Relaxed structures: VMoC

The amount of W in VMoC was varied, by putting it in place of one Mo atom in cells of 30 and 12 atoms. In each cell the atoms and the lattice relaxed.

W substituting for Mo in VMoC (I-4m2), 25% W, relaxed in PBEsol:
12
Lattice="-2.0796 2.0786 -4.0302 2.0796 -2.0786 -4.0302 -4.157 -4.155 0" pbc="T T T"
V -2.086 -2.074 -6.062
V -0.001 -0.005 -6.024
Mo -2.078 -4.156 -4.054
Mo -2.079 0.001 -4.051
C 0.001 -4.153 -4.028
W -4.158 -2.077 -4.016
Mo 0.001 -2.078 -4.01
C 0 -0.004 -4.028
V -4.149 -4.158 -2.032
C -4.158 -2.077 -2.016
V -2.077 -2.073 -1.994
C 0.001 -2.078 -2.017
